Relaxed structures from a DFT study of interstitial Fe in ZnSe (F-43m)

They can include metastable forms and reference structures, such as a clean host or a free molecule. Learned potentials proposed many of the starting structures, and made any amorphous part.

A periodic cell (FeSe27Zn27, atomic moments summing to 2 μB), relaxed in r2SCAN:
55
Lattice="-8.4998 0 8.4998 0 8.4998 8.4998 -8.4998 8.4998 0" pbc="T T T"
Zn -11.314 8.507 2.833
Zn -0.016 2.856 2.855
Se -4.187 4.215 4.202
Se -7.053 7.055 4.206
Se -9.884 9.89 4.253
Zn -5.564 5.657 5.59
Zn -11.342 5.707 5.733
Zn -8.506 8.434 5.684
Zn -14.138 8.512 5.66
Zn -11.297 11.321 5.659
Zn -5.691 11.353 5.673
Fe -8.897 5.805 6.197
Se -7.05 4.275 6.94
Se -4.235 7.092 7.051
Se -7.086 9.895 7.057
Se -12.816 10.01 7.089
Se -9.908 12.757 7.07
Se -10.156 7.417 7.203
Zn -8.496 0.04 8.473
Zn -11.317 2.864 8.484
Zn -5.723 2.926 8.518
Zn -14.154 5.692 8.463
Zn -2.82 5.696 8.476
Zn -5.668 8.505 8.474
Zn -8.495 11.332 8.459
Zn -8.614 5.782 8.573
Zn -11.552 8.741 8.722
Se -9.922 4.253 9.935
Se -7.085 7.107 9.918
Se -4.217 9.893 9.88
Se -15.604 9.958 9.909
Se -7.035 12.721 9.851
Se -12.758 12.805 9.91
Se -9.896 15.6 9.886
Se -12.794 7.086 9.962
Se -9.914 9.999 9.974
Zn -8.44 14.169 11.216
Zn -11.312 5.691 11.33
Zn -5.677 5.713 11.343
Zn -8.501 8.52 11.326
Zn -14.184 8.562 11.333
Zn -5.627 11.327 11.287
Zn -11.364 11.413 11.358
Se -9.914 7.107 12.746
Se -7.032 9.892 12.701
Se -15.586 12.77 12.749
Se -9.82 12.792 12.703
Se -12.751 9.952 12.755
Se -12.729 15.583 12.75
Zn -8.453 11.297 14.103
Zn -8.498 5.696 14.16
Zn -11.325 8.538 14.159
Se -9.895 9.953 15.552
Se -12.755 12.744 15.575
Se -15.574 15.607 15.571

A periodic cell (FeSe27Zn27, charge +1, atomic moments summing to 2.8 μB), relaxed in r2SCAN:
55
Lattice="-8.4998 0 8.4998 0 8.4998 8.4998 -8.4998 8.4998 0" pbc="T T T"
Zn -2.801 2.798 0.025
Zn -8.477 8.479 0.014
Zn -5.598 2.819 2.833
Zn -2.795 5.622 2.842
Zn -8.467 5.695 2.835
Zn -11.295 8.484 2.833
Zn -5.651 8.478 2.838
Zn -8.475 11.296 2.838
Se -4.221 4.218 4.265
Se -7.049 7.05 4.264
Se -9.887 9.877 4.256
Zn -8.481 2.802 5.74
Zn -5.638 5.642 5.678
Zn -11.376 5.708 5.736
Zn -14.071 8.401 5.721
Zn -8.469 8.483 5.664
Zn -2.817 8.463 5.677
Zn -11.293 11.306 5.658
Zn -5.658 11.295 5.665
Zn -8.479 14.114 5.664
Se -7.052 4.221 7.098
Se -9.869 7.039 7.088
Se -4.227 7.045 7.092
Se -12.729 9.896 7.078
Se -7.055 9.873 7.096
Se -9.9 12.712 7.093
Zn -14.05 5.728 8.405
Zn -11.383 8.398 8.417
Zn -8.471 5.625 8.525
Zn -5.64 8.464 8.504
Zn -14.156 11.301 8.514
Zn -8.471 11.311 8.463
Zn -11.316 14.14 8.502
Se -9.888 4.206 9.927
Se -12.715 7.045 9.937
Se -7.051 7.041 9.925
Se -9.939 9.819 9.887
Se -15.558 9.875 9.923
Se -4.23 9.874 9.925
Se -12.727 12.708 9.914
Se -6.999 12.781 9.867
Se -9.897 15.548 9.915
Zn -8.486 8.406 11.341
Zn -11.365 11.296 11.342
Fe -8.46 11.312 11.282
Zn -14.155 14.115 11.333
Se -12.722 15.539 12.728
Se -9.899 7.032 12.771
Se -12.732 9.868 12.765
Se -7.038 9.852 12.8
Se -15.56 12.703 12.755
Se -9.918 12.739 12.786
Se -9.904 9.869 15.599
Se -12.716 12.69 15.582
Se -15.575 15.551 15.574

A periodic cell (FeSe64Zn64, charge +2, atomic moments summing to 3.7 μB), relaxed in r2SCAN:
129
Lattice="-11.333 0 11.333 0 11.333 11.333 -11.333 11.333 0" pbc="T T T"
Zn -5.658 2.853 2.848
Zn -8.505 5.705 2.834
Zn -11.33 8.508 2.83
Zn -14.131 11.332 2.836
Se -9.915 9.921 4.242
Se -4.247 4.257 4.254
Se -7.081 7.087 4.251
Se -12.746 12.758 4.251
Zn -8.505 8.506 5.637
Zn -11.332 11.333 5.637
Zn -8.505 2.836 5.696
Zn -2.834 2.838 5.666
Zn -5.669 5.672 5.667
Zn -17.002 11.333 5.692
Se -7.083 4.252 7.082
Se -9.899 7.079 7.077
Se -4.247 7.082 7.079
Se -12.759 9.938 7.075
Se -7.07 9.904 7.067
Se -15.588 12.758 7.081
Se -9.932 12.769 7.065
Se -12.755 15.592 7.077
Zn -11.449 8.393 8.39
Zn -8.502 11.337 8.365
Zn -11.329 2.835 8.503
Zn -5.676 2.833 8.504
Zn -8.505 5.641 8.501
Zn -2.835 5.672 8.5
Zn -17.003 8.508 8.5
Zn -5.658 8.492 8.487
Zn -19.833 11.337 8.51
Zn -14.204 11.332 8.495
Zn -11.345 14.188 8.483
Se -9.915 4.244 9.919
Se -12.759 7.075 9.937
Se -7.07 7.066 9.9
Se -15.593 9.919 9.917
Se -9.938 9.909 9.916
Se -4.224 9.898 9.897
Se -18.417 12.75 9.917
Se -12.78 12.776 9.889
Se -7.059 12.761 9.92
Se -15.587 15.587 9.911
Se -9.932 15.608 9.896
Se -12.748 18.419 9.91
Zn -14.132 2.838 11.329
Zn -11.331 5.642 11.33
Zn -17.001 5.704 11.328
Zn -8.497 8.366 11.337
Zn -19.833 8.517 11.332
Zn -14.2 8.502 11.327
Zn -22.653 11.337 11.332
Zn -17.013 11.337 11.333
Zn -11.506 11.35 11.335
Fe -8.499 11.349 11.309
Zn -5.5 11.334 11.338
Zn -19.833 14.159 11.333
Zn -14.203 14.173 11.337
Zn -8.507 14.322 11.338
Zn -17.002 16.977 11.337
Zn -11.333 17.036 11.336
Zn -14.133 19.835 11.338
Se -18.417 9.918 12.749
Se -21.249 12.75 12.749
Se -15.594 12.75 12.747
Se -9.936 12.757 12.748
Se -18.418 15.577 12.747
Se -12.759 15.593 12.727
Se -15.574 18.409 12.73
Se -9.915 18.427 12.747
Se -12.74 21.253 12.748
Se -12.747 4.253 12.754
Se -15.584 7.086 12.755
Se -9.931 7.066 12.767
Se -12.775 9.899 12.768
Se -7.067 9.911 12.754
Se -4.223 12.773 12.774
Se -7.067 15.608 12.767
Zn -11.326 2.833 14.16
Zn -14.166 5.671 14.165
Zn -17.005 8.511 14.162
Zn -11.343 8.493 14.179
Zn -19.833 11.337 14.153
Zn -14.201 11.342 14.166
Zn -17.004 14.168 14.162
Zn -19.828 16.975 14.166
Zn -14.167 17.005 14.176
Zn -8.5 11.338 14.296
Zn -11.453 14.288 14.282
Zn -16.891 19.732 14.269
Se -12.754 7.082 15.586
Se -15.585 9.916 15.585
Se -9.93 9.903 15.599
Se -12.759 12.731 15.591
Se -18.418 12.75 15.574
Se -7.069 12.768 15.6
Se -21.252 15.585 15.583
Se -15.587 15.579 15.577
Se -9.897 15.593 15.589
Se -18.433 18.412 15.587
Se -12.745 18.423 15.577
Se -15.574 21.27 15.59
Zn -11.332 5.673 16.998
Zn -14.167 8.505 16.999
Zn -17.003 11.342 16.97
Zn -11.33 11.341 17.027
Zn -19.828 14.169 16.968
Zn -14.166 14.183 16.998
Zn -16.987 17.006 16.996
Zn -11.345 17.005 16.999
Zn -19.828 19.838 17.026
Zn -14.167 19.825 16.998
Se -12.748 9.916 18.414
Se -15.574 12.731 18.408
Se -9.915 12.75 18.425
Se -18.435 15.593 18.407
Se -12.744 15.579 18.421
Se -21.252 18.42 18.414
Se -15.587 18.422 18.421
Se -18.418 21.253 18.422
Zn -16.875 14.294 19.712
Zn -11.327 8.511 19.835
Zn -14.132 11.342 19.832
Zn -19.828 17.038 19.83
Zn -14.165 17.005 19.82
Se -21.249 21.251 21.249
Se -12.739 12.75 21.251
Se -15.572 15.594 21.271
Se -18.418 18.427 21.25

A periodic cell (FeSe64Zn64, atomic moments summing to 2.1 μB), relaxed in r2SCAN:
129
Lattice="-11.333 0 11.333 0 11.333 11.333 -11.333 11.333 0" pbc="T T T"
Zn -0.029 0.034 0.025
Zn -5.603 5.607 0.044
Zn -8.536 8.537 0.061
Zn -2.837 0.006 2.835
Zn -5.666 2.837 2.832
Zn -8.502 5.676 2.831
Zn -11.346 8.506 2.843
Zn -5.671 8.504 2.832
Zn -8.503 11.348 2.844
Se -4.247 4.248 4.247
Se -7.082 7.082 4.249
Se -9.917 9.917 4.247
Se -12.749 12.753 4.248
Zn -5.614 0.044 5.612
Zn -0.043 5.609 5.604
Zn -8.505 2.843 5.668
Zn -2.832 2.837 5.665
Zn -11.333 5.671 5.662
Zn -5.666 5.669 5.664
Zn -14.143 8.502 5.659
Zn -8.5 8.503 5.664
Zn -2.833 8.503 5.669
Zn -11.332 11.336 5.663
Zn -8.495 14.142 5.658
Se -7.083 4.251 7.083
Se -9.915 7.082 7.08
Se -4.249 7.082 7.082
Se -12.745 9.92 7.082
Se -7.08 9.914 7.08
Se -9.918 12.744 7.082
Se -15.577 12.757 7.09
Se -12.752 15.575 7.09
Zn -8.539 0.075 8.537
Zn -11.347 2.85 8.503
Zn -5.669 2.843 8.504
Zn -14.142 5.666 8.493
Zn -8.501 5.671 8.5
Zn -2.832 5.675 8.501
Zn -11.332 8.502 8.496
Zn -5.665 8.503 8.499
Zn -0.065 8.537 8.534
Zn -14.17 11.326 8.504
Zn -8.497 11.333 8.496
Zn -2.846 11.348 8.502
Zn -5.662 14.142 8.494
Zn -11.325 14.166 8.503
Se -9.917 4.249 9.917
Se -12.744 7.083 9.918
Se -7.08 7.081 9.915
Se -15.599 9.895 9.895
Se -9.913 9.913 9.913
Se -4.248 9.917 9.917
Se -12.748 12.745 9.914
Se -7.083 12.744 9.918
Se -18.416 12.773 9.94
Se -15.578 15.585 9.915
Se -9.903 15.591 9.902
Se -12.769 18.419 9.94
Zn -14.171 2.841 11.33
Zn -8.504 2.849 11.345
Zn -11.333 5.667 11.332
Zn -5.663 5.671 11.332
Zn -14.168 8.507 11.322
Zn -8.497 8.501 11.331
Zn -2.844 8.506 11.344
Zn -17 11.325 11.323
Zn -11.331 11.333 11.33
Zn -5.664 11.336 11.331
Zn -14.164 14.166 11.33
Zn -8.504 14.166 11.325
Zn -11.327 17.003 11.326
Se -9.918 7.082 12.743
Se -12.745 9.911 12.747
Se -7.082 9.921 12.744
Se -15.578 12.737 12.739
Se -9.914 12.744 12.749
Se -4.248 12.753 12.749
Se -18.404 15.579 12.746
Se -12.741 15.578 12.742
Se -15.578 18.41 12.75
Se -12.751 4.247 12.75
Se -15.574 7.087 12.755
Se -18.419 9.939 12.771
Se -21.251 12.759 12.76
Se -7.09 15.575 12.754
Se -9.94 18.42 12.768
Se -12.758 21.251 12.758
Zn -8.494 5.666 14.14
Zn -5.662 8.502 14.143
Zn -11.332 2.841 14.169
Zn -14.165 5.669 14.165
Zn -11.321 8.506 14.169
Zn -14.163 11.331 14.162
Zn -8.505 11.325 14.171
Zn -16.99 14.163 14.16
Zn -11.331 14.166 14.163
Zn -14.162 16.995 14.161
Se -18.39 18.392 15.537
Se -12.754 7.086 15.575
Se -15.581 9.91 15.58
Se -9.894 9.894 15.601
Se -18.404 12.745 15.578
Se -12.739 12.737 15.578
Se -7.089 12.758 15.577
Se -21.226 15.577 15.577
Se -15.578 15.576 15.578
Se -9.915 15.586 15.578
Se -12.749 18.41 15.577
Se -15.574 21.228 15.574
Zn -16.997 11.332 16.995
Zn -11.323 11.325 16.999
Zn -14.16 14.162 16.989
Zn -17.002 17.003 17.001
Zn -19.774 19.783 16.973
Se -12.773 9.939 18.418
Se -15.579 12.745 18.404
Se -9.941 12.774 18.416
Se -18.39 15.528 18.388
Se -12.747 15.579 18.404
Se -21.401 18.417 18.419
Se -15.535 18.392 18.388
Se -18.426 21.396 18.425
Fe -19.411 19.369 19.429
Zn -19.79 16.941 19.783
Zn -16.966 19.785 19.775
Se -12.762 12.76 21.25
Se -15.578 15.577 21.224
Se -21.278 21.276 21.277
Se -18.418 18.412 21.406

A periodic cell (FeSe64Zn64, charge +1, atomic moments summing to 2.9 μB), relaxed in r2SCAN:
129
Lattice="-11.333 0 11.333 0 11.333 11.333 -11.333 11.333 0" pbc="T T T"
Zn -0.008 0.008 0.009
Zn -2.828 2.828 0.009
Zn -5.647 5.647 0.024
Zn -8.522 8.522 0.02
Zn -2.828 0.009 2.829
Zn -5.663 2.838 2.838
Zn -0.008 2.828 2.829
Zn -8.499 5.672 2.843
Zn -2.836 5.663 2.839
Zn -11.335 8.506 2.841
Zn -5.672 8.499 2.844
Zn -8.507 11.335 2.841
Se -4.253 4.252 4.255
Se -7.084 7.082 4.254
Se -9.915 9.913 4.255
Se -12.751 12.749 4.255
Zn -5.646 0.025 5.647
Zn -0.02 5.648 5.648
Zn -8.498 2.843 5.672
Zn -2.836 2.838 5.664
Zn -11.329 5.671 5.671
Zn -5.67 5.67 5.67
Zn -8.499 8.499 5.671
Zn -2.842 8.499 5.672
Zn -11.332 11.333 5.664
Zn -5.67 11.329 5.671
Se -7.084 4.251 7.085
Se -9.917 7.082 7.084
Se -4.252 7.082 7.085
Se -12.755 9.905 7.08
Se -7.083 9.914 7.084
Se -15.586 12.753 7.086
Se -9.906 12.752 7.08
Se -12.752 15.586 7.085
Zn -8.523 0.021 8.524
Zn -11.336 2.841 8.507
Zn -5.671 2.844 8.499
Zn -8.499 5.671 8.498
Zn -2.842 5.672 8.499
Zn -11.329 8.497 8.497
Zn -5.67 8.499 8.499
Zn -0.017 8.521 8.521
Zn -14.15 11.35 8.48
Zn -8.497 11.329 8.497
Zn -2.839 11.335 8.507
Zn -11.344 14.154 8.481
Zn -16.96 8.594 8.592
Zn -8.585 16.964 8.585
Se -9.914 4.252 9.915
Se -12.755 7.077 9.908
Se -7.083 7.082 9.917
Se -15.544 9.941 9.947
Se -9.912 9.91 9.913
Se -4.253 9.912 9.915
Se -12.745 12.746 9.915
Se -18.418 12.751 9.917
Se -7.079 12.751 9.908
Se -9.938 15.548 9.942
Se -15.587 15.586 9.915
Se -12.752 18.417 9.916
Zn -8.507 2.841 11.335
Zn -11.332 5.663 11.332
Zn -5.67 5.671 11.328
Zn -8.497 8.497 11.328
Zn -2.839 8.506 11.335
Zn -17.017 11.341 11.342
Zn -11.325 11.327 11.327
Zn -5.663 11.332 11.332
Zn -14.169 14.171 11.322
Zn -8.479 14.153 11.347
Zn -11.338 17.018 11.34
Zn -14.15 8.479 11.35
Se -12.745 9.913 12.749
Se -15.574 12.736 12.739
Se -9.913 12.746 12.748
Se -12.736 15.574 12.738
Se -12.751 4.252 12.752
Se -15.586 7.082 12.757
Se -9.907 7.077 12.754
Se -18.418 9.913 12.755
Se -7.079 9.905 12.754
Se -21.248 12.749 12.752
Se -4.255 12.749 12.752
Se -18.419 15.59 12.756
Se -7.084 15.585 12.756
Se -15.591 18.416 12.755
Se -9.915 18.417 12.754
Se -12.751 21.246 12.752
Zn -17.024 14.13 14.13
Zn -14.129 17.023 14.13
Zn -11.345 8.48 14.153
Zn -14.17 11.322 14.172
Zn -8.479 11.347 14.152
Zn -11.321 14.171 14.171
Zn -19.844 16.99 14.173
Zn -16.989 19.844 14.172
Se -15.499 15.496 15.501
Se -12.753 7.082 15.588
Se -15.587 9.913 15.589
Se -9.94 9.938 15.55
Se -12.736 12.735 15.577
Se -18.419 12.754 15.594
Se -7.084 12.753 15.587
Se -21.254 15.582 15.584
Se -9.915 15.586 15.589
Se -18.396 18.396 15.631
Se -12.756 18.417 15.594
Se -15.584 21.253 15.584
Zn -16.861 16.855 16.854
Zn -8.581 8.583 16.96
Zn -11.338 11.339 17.018
Zn -14.129 14.129 17.025
Zn -19.843 14.175 16.992
Zn -14.175 19.844 16.99
Se -12.752 9.913 18.419
Se -15.592 12.753 18.421
Se -9.915 12.751 18.42
Se -18.398 15.633 18.402
Se -12.756 15.591 18.421
Se -21.262 18.413 18.415
Fe -18.363 18.398 18.39
Se -15.636 18.395 18.398
Se -18.414 21.267 18.416
Zn -16.991 14.174 19.844
Zn -14.177 16.991 19.844
Se -12.751 12.75 21.249
Se -15.584 15.581 21.257
Se -18.413 18.413 21.268
Se -21.252 21.25 21.253

A periodic cell (FeSe64Zn64, charge +3, atomic moments summing to 4.5 μB), relaxed in r2SCAN:
129
Lattice="-11.333 0 11.333 0 11.333 11.333 -11.333 11.333 0" pbc="T T T"
Zn -2.835 2.838 0.015
Zn -0.173 0.179 0.173
Zn -5.509 5.513 0.158
Zn -8.502 8.506 0.199
Zn -2.833 0.02 2.833
Zn -5.651 2.838 2.832
Zn -0.015 2.837 2.835
Zn -2.833 5.655 2.834
Zn -8.495 5.666 2.872
Zn -11.334 8.505 2.873
Zn -5.664 8.499 2.872
Zn -8.501 11.336 2.873
Se -4.248 4.249 4.25
Se -7.082 7.083 4.257
Se -9.915 9.917 4.258
Se -12.749 12.751 4.251
Zn -5.493 0.179 5.493
Zn -0.16 5.51 5.507
Zn -2.832 2.837 5.652
Zn -8.497 2.875 5.665
Zn -11.329 5.674 5.67
Zn -5.666 5.669 5.667
Zn -14.128 8.505 5.666
Zn -8.499 8.501 5.681
Zn -2.872 8.499 5.664
Zn -11.332 11.335 5.668
Zn -5.671 11.332 5.671
Zn -8.503 14.131 5.665
Se -7.083 4.257 7.083
Se -9.917 7.082 7.083
Se -4.255 7.084 7.083
Se -12.743 9.917 7.085
Se -7.082 9.918 7.083
Se -9.916 12.744 7.085
Se -15.568 12.763 7.11
Se -12.759 15.572 7.107
Zn -8.5 0.202 8.5
Zn -11.335 2.875 8.502
Zn -5.665 2.875 8.498
Zn -14.128 5.667 8.504
Zn -8.5 5.683 8.5
Zn -2.872 5.667 8.497
Zn -16.802 8.507 8.498
Zn -11.319 8.501 8.5
Zn -5.681 8.502 8.5
Zn -0.199 8.506 8.501
Zn -14.127 11.336 8.499
Zn -8.5 11.322 8.5
Zn -2.873 11.337 8.501
Zn -11.335 14.13 8.498
Zn -5.665 14.131 8.503
Zn -8.501 16.805 8.499
Se -9.917 4.257 9.917
Se -12.743 7.084 9.918
Se -7.082 7.082 9.918
Se -15.558 9.94 9.944
Se -9.918 9.918 9.918
Se -4.256 9.917 9.916
Se -7.083 12.744 9.917
Se -18.393 12.776 9.941
Se -12.751 12.752 9.926
Se -15.581 15.582 9.925
Se -9.939 15.557 9.941
Se -12.775 18.394 9.938
Zn -8.502 2.876 11.335
Zn -11.333 5.67 11.334
Zn -5.67 5.674 11.329
Zn -14.128 8.499 11.336
Zn -8.5 8.502 11.319
Zn -2.872 8.505 11.334
Zn -11.329 11.332 11.329
Zn -5.667 11.335 11.333
Zn -8.496 14.131 11.336
Zn -14.166 14.171 11.338
Zn -11.348 16.989 11.349
Zn -16.983 11.354 11.351
Se -9.917 7.084 12.744
Se -7.084 9.917 12.743
Se -12.751 4.249 12.752
Se -15.572 7.106 12.762
Se -18.39 9.94 12.777
Se -12.752 9.926 12.752
Se -21.223 12.763 12.765
Se -15.579 12.756 12.755
Se -9.925 12.753 12.751
Se -4.249 12.751 12.75
Se -18.408 15.583 12.752
Se -12.752 15.582 12.753
Se -7.104 15.573 12.76
Se -15.581 18.409 12.752
Se -9.937 18.394 12.777
Se -12.761 21.226 12.762
Zn -8.504 5.667 14.128
Zn -11.336 8.5 14.128
Zn -5.666 8.505 14.127
Zn -8.499 11.337 14.127
Zn -14.167 11.341 14.167
Zn -16.996 14.171 14.168
Zn -11.337 14.171 14.166
Zn -14.167 16.999 14.166
Se -12.761 7.107 15.572
Se -15.581 9.926 15.582
Se -9.942 9.941 15.558
Se -18.407 12.752 15.583
Se -12.755 12.757 15.579
Se -7.109 12.763 15.569
Se -21.227 15.573 15.574
Se -15.581 15.583 15.581
Se -9.924 15.583 15.581
Se -18.395 18.394 15.558
Se -12.751 18.409 15.582
Se -15.57 21.226 15.571
Zn -8.499 8.506 16.801
Zn -11.35 11.356 16.982
Zn -14.168 14.171 16.996
Zn -16.985 16.99 16.985
Se -12.775 9.941 18.39
Se -15.582 12.753 18.408
Se -9.94 12.776 18.393
Se -18.393 15.558 18.394
Se -12.752 15.583 18.408
Se -21.224 18.44 18.442
Se -15.557 18.394 18.396
Se -18.44 21.225 18.44
Fe -19.832 19.829 19.834
Se -12.764 12.763 21.224
Se -15.574 15.573 21.228
Se -18.44 18.439 21.226
Se -21.226 21.224 21.227

A periodic cell (FeSe64Zn64, charge +2, atomic moments summing to 3.7 μB), relaxed in r2SCAN:
129
Lattice="-11.333 0 11.333 0 11.333 11.333 -11.333 11.333 0" pbc="T T T"
Se -4.266 4.221 4.23
Se -7.11 7.101 4.229
Se -9.919 9.918 4.243
Se -12.735 12.73 4.233
Zn -5.833 5.667 5.665
Fe -2.964 5.673 5.666
Zn -8.537 8.501 5.668
Zn -11.334 11.309 5.669
Zn -14.157 14.021 5.68
Se -7.109 4.231 7.102
Se -9.929 7.082 7.083
Se -4.261 7.11 7.102
Se -12.753 9.912 7.082
Se -7.108 9.935 7.064
Se -15.602 12.73 7.101
Se -9.92 12.749 7.067
Se -12.745 15.589 7.071
Zn -8.499 0.001 8.502
Zn -8.537 5.67 8.501
Zn -11.341 8.501 8.501
Zn -14.165 11.309 8.503
Zn -8.52 11.345 8.511
Zn -17.009 14.158 8.511
Zn -5.671 14.168 8.502
Zn -5.823 8.65 8.646
Zn -11.257 14.086 8.582
Zn -14.155 16.99 8.637
Se -9.919 4.244 9.92
Se -12.753 7.081 9.914
Se -7.107 7.065 9.935
Se -15.589 9.917 9.918
Se -9.924 9.916 9.917
Se -4.237 9.929 9.932
Se -18.419 12.748 9.919
Se -12.768 12.746 9.92
Se -7.092 12.75 9.916
Se -15.599 15.569 9.932
Se -9.92 15.599 9.917
Se -12.736 18.433 9.934
Zn -11.332 0.002 11.334
Zn -8.499 2.833 11.334
Zn -11.335 5.67 11.31
Zn -19.832 8.504 11.333
Zn -14.166 8.503 11.308
Zn -8.52 8.512 11.344
Zn -17.001 11.336 11.333
Zn -11.332 11.337 11.331
Zn -5.692 11.335 11.335
Zn -8.519 14.158 11.325
Zn -14.165 14.167 11.356
Zn -17 17.005 11.36
Zn -11.335 16.999 11.358
Zn -14.17 19.833 11.362
Se -12.736 4.232 12.735
Se -15.601 7.097 12.734
Se -18.418 9.919 12.748
Se -12.772 9.925 12.742
Se -21.247 12.747 12.748
Se -4.239 12.735 12.737
Se -15.589 12.752 12.747
Se -18.416 15.58 12.747
Se -7.105 15.599 12.734
Se -9.92 18.423 12.747
Se -12.747 21.25 12.749
Se -9.923 7.068 12.753
Se -7.093 9.914 12.752
Se -9.924 12.748 12.75
Se -12.753 15.584 12.754
Se -15.585 18.417 12.756
Zn -14.152 5.684 14.029
Zn -5.808 14.032 14.03
Zn -11.256 8.597 14.077
Zn -17.009 8.512 14.154
Zn -5.672 8.502 14.167
Zn -19.832 11.335 14.165
Zn -8.517 11.327 14.158
Zn -14.166 11.364 14.162
Zn -22.651 14.161 14.16
Zn -16.998 14.173 14.169
Zn -11.341 14.167 14.166
Zn -19.808 17.005 14.163
Zn -14.169 17.001 14.175
Zn -8.537 16.998 14.164
Zn -11.341 19.832 14.169
Zn -14.171 22.641 14.166
Se -12.744 7.078 15.595
Se -15.602 9.937 15.564
Se -9.919 9.917 15.602
Se -18.416 12.748 15.578
Se -7.104 12.734 15.6
Se -12.753 12.753 15.585
Se -21.226 15.566 15.567
Se -15.585 15.583 15.583
Se -9.929 15.582 15.583
Se -18.414 18.415 15.584
Se -12.753 18.417 15.582
Se -15.586 21.244 15.582
Zn -14.153 8.658 16.986
Zn -17.001 11.364 17.002
Zn -11.333 11.362 16.999
Zn -19.807 14.165 17.003
Zn -14.169 14.177 16.999
Zn -8.536 14.167 16.996
Zn -22.528 17.005 16.997
Zn -16.993 17.001 17
Zn -11.35 17 16.999
Zn -19.808 19.837 16.998
Zn -14.169 19.826 17
Zn -17.002 22.641 16.996
Se -12.732 9.936 18.438
Se -9.918 12.748 18.424
Se -15.585 12.755 18.419
Se -18.413 15.582 18.418
Se -12.753 15.581 18.418
Se -21.226 18.432 18.436
Se -15.585 18.415 18.416
Se -18.416 21.251 18.421
Zn -14.17 11.364 19.835
Zn -11.34 14.171 19.832
Zn -19.807 16.998 19.837
Zn -14.168 17.001 19.825
Zn -22.651 19.841 19.844
Zn -16.997 19.831 19.829
Se -15.585 15.581 21.246
Se -12.746 12.75 21.253
Se -18.415 18.42 21.253
Se -21.247 21.253 21.254
Zn -14.171 14.168 22.642
Zn -17.001 16.997 22.64

A periodic cell (FeSe27Zn27, charge +2, atomic moments summing to 3.8 μB), relaxed in r2SCAN:
55
Lattice="-8.4998 0 8.4998 0 8.4998 8.4998 -8.4998 8.4998 0" pbc="T T T"
Zn -2.805 5.616 2.895
Se -4.259 4.216 4.263
Se -7.082 7.11 4.274
Se -9.884 9.874 4.275
Fe -6.947 9.773 4.373
Zn -5.641 5.633 5.71
Zn -2.833 8.447 5.708
Zn -11.354 11.335 5.705
Zn -8.53 14.175 5.708
Zn -8.681 8.369 5.81
Se -7.086 9.884 7.041
Se -7.086 4.213 7.088
Se -4.245 7.044 7.106
Se -12.754 9.883 7.091
Se -9.92 12.726 7.088
Se -9.968 6.975 7.172
Zn -8.449 5.619 8.54
Zn -11.334 8.523 8.51
Zn -5.644 8.451 8.517
Zn -2.805 11.25 8.541
Zn -14.142 11.335 8.49
Zn -8.538 11.357 8.528
Zn -11.328 14.137 8.515
Zn -5.709 14.14 8.506
Zn -8.526 16.947 8.489
Se -9.925 4.224 9.919
Se -12.671 6.973 9.875
Se -7.085 7.067 9.934
Se -15.574 9.87 9.946
Se -9.912 9.887 9.934
Se -4.262 9.884 9.934
Se -12.758 12.729 9.924
Se -7.08 12.719 9.935
Se -9.923 15.556 9.924
Zn -14.056 8.349 11.155
Zn -8.542 2.866 11.298
Zn -11.321 11.354 11.303
Zn -8.532 14.141 11.313
Zn -14.141 14.172 11.319
Zn -11.351 16.954 11.322
Zn -8.492 8.492 11.355
Zn -5.675 11.304 11.353
Se -9.916 7.068 12.76
Se -12.816 9.884 12.756
Se -7.079 9.887 12.763
Se -15.575 12.712 12.775
Se -9.911 12.716 12.762
Se -12.751 15.559 12.767
Zn -11.334 14.145 14.132
Zn -8.492 11.301 14.167
Zn -14.172 16.986 14.169
Zn -14.065 11.509 14.295
Se -9.912 9.883 15.582
Se -15.574 15.557 15.592
Se -12.665 12.766 15.676

A periodic cell (FeSe27Zn27, atomic moments summing to 2.1 μB), relaxed in r2SCAN:
55
Lattice="-8.4998 0 8.4998 0 8.4998 8.4998 -8.4998 8.4998 0" pbc="T T T"
Zn -2.823 2.807 0.04
Zn -5.67 5.66 0.031
Zn -5.683 8.483 2.825
Zn -8.498 11.322 2.838
Zn -5.662 2.807 2.881
Zn -2.838 5.652 2.851
Zn -11.316 8.464 2.882
Se -4.247 4.231 4.275
Se -7.072 7.074 4.258
Se -9.898 9.938 4.286
Fe -9.698 7.272 4.516
Zn -5.689 5.64 5.673
Zn -2.844 8.479 5.683
Zn -11.345 11.316 5.692
Zn -8.508 14.145 5.687
Zn -8.332 8.675 5.836
Se -7.093 4.215 7.092
Se -9.944 7.06 7.094
Se -4.262 7.05 7.099
Se -12.769 9.893 7.091
Se -9.918 12.721 7.11
Se -6.981 9.983 7.219
Zn -8.522 5.641 8.486
Zn -11.361 8.476 8.494
Zn -14.174 11.317 8.509
Zn -11.346 14.14 8.509
Zn -8.501 16.979 8.511
Zn -5.622 8.454 8.578
Zn -8.526 11.354 8.57
Se -9.917 4.234 9.938
Se -7.102 7.045 9.926
Se -12.751 7.056 9.937
Se -15.594 9.897 9.921
Se -9.933 9.877 9.925
Se -12.76 12.722 9.931
Se -9.913 15.551 9.918
Se -4.223 9.884 9.981
Se -7.068 12.726 9.962
Zn -8.512 8.476 11.342
Zn -11.357 11.293 11.335
Zn -14.191 14.133 11.34
Zn -8.505 14.122 11.346
Se -9.92 7.056 12.772
Se -12.764 9.88 12.765
Se -7.096 9.875 12.767
Se -15.588 12.72 12.775
Se -9.932 12.683 12.771
Se -12.79 15.548 12.774
Zn -14.133 11.346 14.169
Zn -8.505 11.293 14.189
Zn -11.379 14.107 14.186
Zn -14.19 16.973 14.194
Se -9.927 9.882 15.604
Se -12.747 12.717 15.631
Se -15.593 15.545 15.609
